Computed properties of CrNbTe4 (Cmmm)

CrNbTe4 was derived from CrNbS4 (Cmmm; itself made from RuO2 by substitution) by replacing S by Te.

Method
PBEsol: plane-wave DFT (Quantum ESPRESSO), gave the structure
MACE-MPA-0: machine-learned potential, relaxed for itself
r2SCAN: meta-GGA DFT (VASP), at the PBEsol geometry

Computing times, on virtual CPUs of a shared server
Method | k-points | One run
PBEsol (Quantum ESPRESSO) | 6×6×10 | 3.5 min on 8 CPUs
r2SCAN (VASP) | 6×6×10 | not given
MACE-MPA-0 | n/a | under 1 s on 1 CPU
One run is the wall time to compute the 6-atom cell from scratch, at fixed geometry with those k-points, plus any analysis of its bands, orbitals and charges, which differs between methods.

A machine-learned potential finds that this structure, once disturbed, distorts and gains at least 82 meV per atom. The density of states is a broadened average over interpolated bands, and can be 20% or more from the value at the Fermi level itself. The spins were started parallel, and another order may lie lower.

Properties
Property | PBEsol | MACE-MPA-0 | r2SCAN
Formation energy (eV/atom) | −0.110 | −0.181 | n/a
Spin moment per atom (μB) | 0.42 | n/a | 0.52
Volume per atom (Å³) | 26.65 | 27.86 | n/a
Density of states at E_F (states/eV per atom) | 0.69 | n/a | 0.43

It has no band gap in PBEsol, and the states at the Fermi level are mainly Te p, Nb d and Cr d.

Stability
At 0 K, MACE-MPA-0 finds a vibration that is very soft or unstable.

Structure
The crystal is orthorhombic (Cmmm). Its primitive cell in extended XYZ format, in Å:
6
Lattice="0 4.5697 -4.6403 0 4.5697 4.6403 3.7709 0 0" pbc="T T T"
Te 1.885 7.33 0
Te 1.885 1.809 0
Te 0 4.57 1.983
Te 0 4.57 -1.983
Cr 0 0 0
Nb 1.885 4.57 0